Tetragonal BaCuCoAs2 from first principles

The starting structure is that of BaNi2As2 (I4/mmm), with Ni replaced by equal parts of Co and Cu in one ordered arrangement.

Structure relaxed by PBE in the program GPAW. Relaxed separately: the machine-learned potential PET-OMat-S.

Computing times, on virtual CPUs of a shared server
Method | k-points | One run
PBE (GPAW) | 10×10×10 | 3.4 min on 8 CPUs
PET-OMat-S | n/a | under 1 s on 1 CPU
One run is the wall time to compute the 5-atom cell from scratch, at fixed geometry with those k-points, plus any analysis of its bands, orbitals and charges, which differs between methods.

The density of states is a broadened average over interpolated bands, and can be 20% or more from the value at the Fermi level itself. The spins were started parallel, and another order may lie lower.

The crystal is tetragonal (I-4m2). Its primitive cell in extended XYZ format, in Å:
5
Lattice="0 -4.1287 0 -4.1287 0 0 2.0643 -2.0643 -6.0942" pbc="T T T"
Co 0 -2.064 -3.047
Cu -2.064 -4.129 -3.047
As -2.064 -2.064 -1.813
As 0 -4.129 -4.281
Ba 0 0 0

Formation energy (eV/atom): PBE gives −0.498, PET-OMat-S gives −0.503
Spin moment per atom (μB): PBE gives 0.18
Volume per atom (Å³): PBE gives 20.78, PET-OMat-S gives 20.79
Bulk modulus (GPa): PET-OMat-S gives 58
Density of states at E_F (states/eV per atom): PBE gives 0.83

It has no band gap in PBE.

At 0 K, PET-OMat-S finds no imaginary vibration in a supercell of 40 atoms.